Crystal record: Ge2Sn2S2TeSe (Pmm2)

Ge2Sn2S2TeSe was built from PbSnSTe (Pmm2; itself made from PbS by substitution) by making a 2 + 2 superlattice of Te and Se (001) planes (on the ordered crystal's own axes), then replacing Pb by Ge.

Method
PBE: plane-wave DFT (VASP), gave the structure
MACE-MPA-0: machine-learned potential, relaxed for itself

Computing times, on virtual CPUs of a shared server
Method | k-points | One run
PBE (VASP) | 8×6×2 | 4 min on 12 CPUs
LAK (VASP) | 8×6×2 | 9.2 min on 6 CPUs
MACE-MPA-0 | n/a | under 1 s on 1 CPU
One run is the wall time to compute the 16-atom cell from scratch, at fixed geometry with those k-points, plus any analysis of its bands, orbitals and charges, which differs between methods.

A machine-learned potential finds that this structure, once disturbed, distorts and gains at least 53 meV per atom. The formation energy's elemental references include the S8 molecule.

Structure
The crystal is orthorhombic (Pmm2). Its primitive cell in POSCAR format:
Ge2Sn2S2TeSe
1.0
-4.076 0 0
0 -5.9558 0
0 0 17.1006
S Sn Se Te Ge
4 4 2 2 4
Direct
0 0.5 0.0595
0 0.5 0.3059
0 0.5 0.5535
0 0.5 0.8076
0.5 0.5 0.2002
0.5 0.5 0.4473
0.5 0.5 0.7015
0.5 0.5 0.9539
0.5 0 0.1779
0.5 0 0.4194
0.5 0 0.6704
0.5 0 0.9297
0 0 0.0783
0 0 0.3197
0 0 0.5581
0 0 0.8171

Properties
Method | Formation energy (eV/atom) | Volume per atom (Å³)
PBE | −0.226 | 25.95
MACE-MPA-0 | −0.253 | 26.36

It has no band gap in PBE.

Stability
At 0 K, MACE-MPA-0 finds it unstable, with imaginary vibration at the zone centre (down to 130i cm⁻¹).